Relaxed structures: HfS3

Biaxial strain was applied to a sheet of HfS3 in its plane. Positive strain is tensile. Only the atoms relaxed in the strained cells.

A sheet of HfS3, +0.8% biaxial strain in its plane, relaxed in r2SCAN (VASP):
8
Lattice="5.1746 0 0 0 3.6266 0 0 0 18.8686" pbc="T T F"
S 2.846 2.72 6.524
S 4.916 2.72 6.524
Hf 3.881 0.907 8.067
S 1.294 0.907 8.964
S 3.881 2.72 9.905
Hf 1.294 2.72 10.801
S 0.259 0.907 12.345
S 2.329 0.907 12.345

A sheet of HfS3, +0.8% biaxial strain in its plane, relaxed in PBEsol (VASP):
8
Lattice="5.0742 0 0 0 3.5909 0 0 0 18.8686" pbc="T T F"
S 2.763 2.693 6.541
S 4.848 2.693 6.541
Hf 3.806 0.898 8.072
S 1.269 0.898 8.955
S 3.806 2.693 9.914
Hf 1.269 2.693 10.796
S 0.226 0.898 12.327
S 2.311 0.898 12.327

A sheet of HfS3, +1.6% biaxial strain in its plane, relaxed in r2SCAN (VASP):
8
Lattice="5.2157 0 0 0 3.6554 0 0 0 18.8686" pbc="T T F"
S 2.877 2.742 6.541
S 4.947 2.742 6.541
Hf 3.912 0.914 8.076
S 1.304 0.914 8.965
S 3.912 2.742 9.904
Hf 1.304 2.742 10.792
S 0.269 0.914 12.328
S 2.339 0.914 12.328

A sheet of HfS3, +1.6% biaxial strain in its plane, relaxed in PBEsol (VASP):
8
Lattice="5.1144 0 0 0 3.6194 0 0 0 18.8686" pbc="T T F"
S 2.794 2.715 6.559
S 4.877 2.715 6.559
Hf 3.836 0.905 8.081
S 1.279 0.905 8.955
S 3.836 2.715 9.914
Hf 1.279 2.715 10.787
S 0.237 0.905 12.31
S 2.32 0.905 12.31

A sheet of HfS3, +2.4% biaxial strain in its plane, relaxed in r2SCAN (VASP):
8
Lattice="5.2568 0 0 0 3.6841 0 0 0 18.8686" pbc="T T F"
S 2.908 2.763 6.557
S 4.977 2.763 6.557
Hf 3.943 0.921 8.084
S 1.314 0.921 8.966
S 3.943 2.763 9.903
Hf 1.314 2.763 10.784
S 0.279 0.921 12.312
S 2.349 0.921 12.312

A sheet of HfS3, +2.4% biaxial strain in its plane, relaxed in PBEsol (VASP):
8
Lattice="5.1547 0 0 0 3.6479 0 0 0 18.8686" pbc="T T F"
S 2.825 2.736 6.576
S 4.907 2.736 6.576
Hf 3.866 0.912 8.091
S 1.289 0.912 8.955
S 3.866 2.736 9.914
Hf 1.289 2.736 10.778
S 0.248 0.912 12.293
S 2.33 0.912 12.293
